Relaxed structures: SnGeBi4Se8

Sheets with different numbers of (100) layers were taken from layered SnGeBi4Se8, stacked as in the bulk. Indices refer to the conventional cell of the ordered crystal (Cm). On the hexagonal axes of the simpler crystal in which Ge and Sn aren't told apart, (100) is of the type {0001}. Each sheet stands free in vacuum, and its atoms and in-plane lattice relaxed.

SnGeBi4Se8 (Cm), relaxed in vdW-DF2 (VASP):
{"group": "Cm", "cell": {"a": 28.282, "b": 4.309, "c": 7.461, "beta": 94.98}, "sites": [["Bi", "2a", 0.1431, 0.5, 0.214], ["Bi", "2a", 0.1434, 0, 0.7145], ["Bi", "2a", 0.4996, 0.5, 0.001], ["Bi", "2a", 0.4998, 0, 0.5], ["Ge", "2a", 0.3457, 0.5, 0.2787], ["Se", "2a", 0.069, 0.5, 0.857], ["Se", "2a", 0.0691, 0, 0.3557], ["Se", "2a", 0.1991, 0, 0.0659], ["Se", "2a", 0.1994, 0.5, 0.5661], ["Se", "2a", 0.299, 0.5, 0.9459], ["Se", "2a", 0.3002, 0, 0.4208], ["Se", "2a", 0.4415, 0, 0.1491], ["Se", "2a", 0.442, 0.5, 0.647], ["Sn", "2a", 0.3493, 0, 0.7841]]}

SnGeBi4Se8 (Cm), relaxed in LDA (CP2K):
{"group": "Cm", "cell": {"a": 25.665, "b": 4.077, "c": 7.063, "beta": 95.25}, "sites": [["Bi", "2a", 0.1457, 0.5, 0.2147], ["Bi", "2a", 0.146, 0, 0.7153], ["Bi", "2a", 0.4957, 0.5, 0], ["Bi", "2a", 0.4966, 0, 0.4989], ["Ge", "2a", 0.3501, 0.5, 0.2805], ["Se", "2a", 0.0683, 0.5, 0.8568], ["Se", "2a", 0.0687, 0, 0.3558], ["Se", "2a", 0.2071, 0, 0.0694], ["Se", "2a", 0.2073, 0.5, 0.5686], ["Se", "2a", 0.2981, 0.5, 0.9471], ["Se", "2a", 0.3002, 0, 0.4189], ["Se", "2a", 0.4317, 0, 0.1463], ["Se", "2a", 0.4326, 0.5, 0.6427], ["Sn", "2a", 0.352, 0, 0.785]]}

A sheet of SnGeBi4Se8 (Cm), 1 layer, relaxed in vdW-DF2 (VASP):
14
Lattice="7.4263 0 0 0 4.2928 0 0 0 23.715" pbc="T T F"
Se 7.421 0 6.259
Se 3.704 2.146 6.262
Bi 2.469 0 7.848
Bi 6.185 2.146 7.849
Se 4.948 0 9.9
Se 1.226 2.146 9.904
Bi 7.422 0 11.902
Bi 3.715 2.146 11.895
Se 2.477 0 13.517
Se 6.178 2.146 13.528
Sn 1.238 2.146 16.225
Ge 4.984 0 16.292
Se 7.33 0 17.616
Se 3.827 2.146 17.563

A sheet of SnGeBi4Se8 (Cm), 1 layer, relaxed in LDA (CP2K):
14
Lattice="7.019 0 0 0 4.0553 0 0 0 23.715" pbc="T T F"
Se 0.003 0 6.594
Se 3.505 2.028 6.599
Bi 2.342 0 8.168
Bi 5.853 2.028 8.163
Se 4.678 0 10.103
Se 1.159 2.028 10.11
Bi 7.014 0 12.012
Bi 3.509 2.028 11.991
Se 2.342 0 13.618
Se 5.835 2.028 13.632
Ge 4.701 0 15.742
Sn 1.167 2.028 15.748
Se 3.638 2.028 17.003
Se 6.896 0 17.076

A sheet of SnGeBi4Se8 (Cm), 2 layers, relaxed in vdW-DF2 (VASP):
28
Lattice="7.4363 0 0 0 4.2974 0 0 0 36.9231" pbc="T T F"
Se 7.435 0 5.762
Se 3.712 2.149 5.765
Bi 2.475 0 7.346
Bi 6.197 2.149 7.35
Se 4.958 0 9.398
Se 1.228 2.149 9.402
Bi 7.433 0 11.396
Bi 3.721 2.149 11.386
Se 2.484 0 13.009
Se 6.184 2.149 13.021
Sn 1.235 2.149 15.679
Ge 4.979 0 15.77
Se 7.343 0 17.088
Se 3.814 2.149 17.056
Se 2.481 0 19.959
Se 6.202 2.149 19.969
Bi 4.962 0 21.566
Bi 1.241 2.149 21.555
Se 0 0 23.624
Se 3.727 2.149 23.624
Bi 2.485 0 25.614
Bi 6.196 2.149 25.614
Se 4.956 0 27.245
Se 1.248 2.149 27.236
Sn 0.005 0 29.951
Ge 3.755 2.149 30.016
Se 2.598 0 31.287
Se 6.105 2.149 31.338

A sheet of SnGeBi4Se8 (Cm), 2 layers, relaxed in LDA (CP2K):
28
Lattice="7.0379 0 0 0 4.0651 0 0 0 36.9231" pbc="T T F"
Se 7.035 0 6.784
Se 3.507 2.033 6.791
Bi 5.864 2.033 8.346
Bi 2.342 0 8.352
Se 4.686 0 10.284
Se 1.154 2.033 10.295
Bi 7.026 0 12.185
Bi 3.516 2.033 12.161
Se 2.347 0 13.786
Se 5.841 2.033 13.806
Ge 4.711 0 15.926
Sn 1.167 2.033 15.882
Se 3.62 2.033 17.2
Se 6.936 0 17.25
Se 2.36 0 19.611
Se 5.876 2.033 19.626
Bi 4.708 0 21.208
Bi 1.189 2.033 21.2
Se 0.005 0 23.149
Se 3.528 2.033 23.147
Bi 2.353 0 25.03
Bi 5.867 2.033 25.045
Se 4.69 0 26.665
Se 1.184 2.033 26.652
Sn 0.009 0 28.771
Ge 3.549 2.033 28.763
Se 2.485 0 30.021
Se 5.753 2.033 30.092
